Relaxed structures: CdZn2HgSe2Te2

Shear strain was applied to CdZn2HgSe2Te2 between [010] and [100]. The strain is the decrease of the right angle between them, in hundredths of a radian. Indices refer to the conventional cell of the ordered crystal (Cmm2). Only the atoms relaxed in the strained cells.

CdZn2HgSe2Te2 (Cmm2), +2.25% shear strain between [010] and [100], relaxed in r2SCAN (VASP):
{"group": "P2", "cell": {"a": 6.039, "b": 6.166, "c": 6.177, "beta": 90.67}, "sites": [["Cd", "1a", 0, 0.0278, 0], ["Hg", "1d", 0.5, 0.0073, 0.5], ["Se", "2e", 0.2518, 0.2729, 0.7486], ["Te", "2e", 0.2448, 0.7259, 0.2455], ["Zn", "1b", 0, 0.4829, 0.5], ["Zn", "1c", 0.5, 0.4845, 0]]}

CdZn2HgSe2Te2 (Cmm2), +2.25% shear strain between [010] and [100], relaxed in PBE (VASP):
{"group": "P2", "cell": {"a": 6.107, "b": 6.238, "c": 6.246, "beta": 90.62}, "sites": [["Cd", "1a", 0, 0.0269, 0], ["Hg", "1d", 0.5, 0.0072, 0.5], ["Se", "2e", 0.2514, 0.2723, 0.7488], ["Te", "2e", 0.2449, 0.7264, 0.2454], ["Zn", "1b", 0, 0.4839, 0.5], ["Zn", "1c", 0.5, 0.4847, 0]]}

CdZn2HgSe2Te2 (Cmm2), +4.5% shear strain between [010] and [100], relaxed in r2SCAN (VASP):
{"group": "P2", "cell": {"a": 5.971, "b": 6.166, "c": 6.245, "beta": 90.67}, "sites": [["Cd", "1a", 0, 0.0279, 0], ["Hg", "1d", 0.5, 0.0072, 0.5], ["Se", "2e", 0.2521, 0.2729, 0.7488], ["Te", "2e", 0.2443, 0.7259, 0.2459], ["Zn", "1b", 0, 0.482, 0.5], ["Zn", "1c", 0.5, 0.4854, 0]]}

CdZn2HgSe2Te2 (Cmm2), +4.5% shear strain between [010] and [100], relaxed in PBE (VASP):
{"group": "P2", "cell": {"a": 6.038, "b": 6.238, "c": 6.316, "beta": 90.62}, "sites": [["Cd", "1a", 0, 0.0268, 0], ["Hg", "1d", 0.5, 0.0072, 0.5], ["Se", "2e", 0.2515, 0.2723, 0.7489], ["Te", "2e", 0.2447, 0.7264, 0.2456], ["Zn", "1b", 0, 0.4837, 0.5], ["Zn", "1c", 0.5, 0.4849, 0]]}

CdZn2HgSe2Te2 (Cmm2), +6.75% shear strain between [010] and [100], relaxed in r2SCAN (VASP):
{"group": "P2", "cell": {"a": 5.902, "b": 6.166, "c": 6.314, "beta": 90.68}, "sites": [["Cd", "1a", 0, 0.028, 0], ["Hg", "1d", 0.5, 0.007, 0.5], ["Se", "2e", 0.2523, 0.2728, 0.7489], ["Te", "2e", 0.2439, 0.7259, 0.2461], ["Zn", "1b", 0, 0.4816, 0.5], ["Zn", "1c", 0.5, 0.4859, 0]]}

CdZn2HgSe2Te2 (Cmm2), +6.75% shear strain between [010] and [100], relaxed in PBE (VASP):
{"group": "P2", "cell": {"a": 5.968, "b": 6.238, "c": 6.385, "beta": 90.62}, "sites": [["Cd", "1a", 0, 0.0269, 0], ["Hg", "1d", 0.5, 0.0072, 0.5], ["Se", "2e", 0.2516, 0.2722, 0.7489], ["Te", "2e", 0.2444, 0.7264, 0.2457], ["Zn", "1b", 0, 0.4835, 0.5], ["Zn", "1c", 0.5, 0.4851, 0]]}
